Relaxed structures: YbIn2O4

In YbIn2O4, a fraction x of the Yb atoms was replaced by Eu. Every composition used one cell of 14 atoms with 2 of these sites, and the atoms and the lattice relaxed.

YbIn2O4 (R-3m), relaxed in PBEsol (VASP):
{"group": "R-3m", "cell": {"a": 3.603, "c": 26.816}, "sites": [["In", "6c", 0, 0, 0.2191], ["O", "6c", 0, 0, 0.1337], ["O", "6c", 0, 0, 0.2932], ["Yb", "3a", 0, 0, 0]]}

EuIn2O4 (C2/m), spin-polarized, relaxed in PBEsol (VASP):
{"group": "C2/m", "cell": {"a": 6.396, "b": 3.693, "c": 9.33, "beta": 103.23}, "sites": [["Eu", "2a", 0, 0, 0], ["In", "4i", 0.2165, 0, 0.6494], ["O", "4i", 0.1317, 0, 0.3951], ["O", "4i", 0.2079, 0.5, 0.1235]]}
